Relaxed structures: Bi2Si3O9

In Bi2Si3O9, one Bi atom in 4 was replaced by Be or Gd. All runs used one cell of 28 atoms, in which the atoms and the lattice relaxed.

Be substituting for Bi in Bi2Si3O9 (P63/m), 1 in 4, relaxed in PBEsol:
{"group": "P3", "cell": {"a": 6.754, "c": 9.674}, "sites": [["Be", "1b", "1/3", "2/3", 0.9078], ["Bi", "1b", "1/3", "2/3", 0.4684], ["Bi", "1c", "2/3", "1/3", 0.5323], ["Bi", "1c", "2/3", "1/3", 0.9911], ["O", "3d", 0.0556, 0.8053, 0.267], ["O", "3d", 0.0735, 0.6621, 0.6059], ["O", "3d", 0.1022, 0.6608, 0.8838], ["O", "3d", 0.2519, 0.0603, 0.753], ["O", "3d", 0.4134, 0.0809, 0.1174], ["O", "3d", 0.4223, 0.071, 0.3974], ["Si", "3d", 0.0685, 0.7843, 0.7507], ["Si", "3d", 0.2806, 0.0634, 0.2582]]}

Gd substituting for Bi in Bi2Si3O9 (P63/m), 1 in 4, spin-polarized, relaxed in PBEsol:
{"group": "P3", "cell": {"a": 6.726, "c": 9.732}, "sites": [["Bi", "1b", "1/3", "2/3", 0.4792], ["Bi", "1c", "2/3", "1/3", 0.5258], ["Bi", "1c", "2/3", "1/3", 0.9741], ["Gd", "1b", "1/3", "2/3", 0.0291], ["O", "3d", 0.0503, 0.8001, 0.2437], ["O", "3d", 0.066, 0.652, 0.8913], ["O", "3d", 0.0664, 0.6487, 0.6113], ["O", "3d", 0.2497, 0.0493, 0.7483], ["O", "3d", 0.4119, 0.0694, 0.3906], ["O", "3d", 0.4216, 0.0569, 0.1123], ["Si", "3d", 0.0566, 0.7756, 0.7514], ["Si", "3d", 0.2821, 0.0581, 0.2484]]}

Gd substituting for Bi in Bi2Si3O9 (P63/m), 1 in 4, spin-polarized, relaxed in HSE06:
{"group": "P3", "cell": {"a": 6.78, "c": 9.745}, "sites": [["Bi", "1b", "1/3", "2/3", 0.4877], ["Bi", "1c", "2/3", "1/3", 0.5186], ["Bi", "1c", "2/3", "1/3", 0.9789], ["Gd", "1b", "1/3", "2/3", 0.0252], ["O", "3d", 0.0511, 0.8048, 0.2426], ["O", "3d", 0.0676, 0.6581, 0.891], ["O", "3d", 0.0709, 0.6533, 0.6137], ["O", "3d", 0.2454, 0.0489, 0.7477], ["O", "3d", 0.4107, 0.0757, 0.3885], ["O", "3d", 0.4212, 0.0618, 0.1133], ["Si", "3d", 0.0562, 0.7783, 0.752], ["Si", "3d", 0.2798, 0.0592, 0.2477]]}
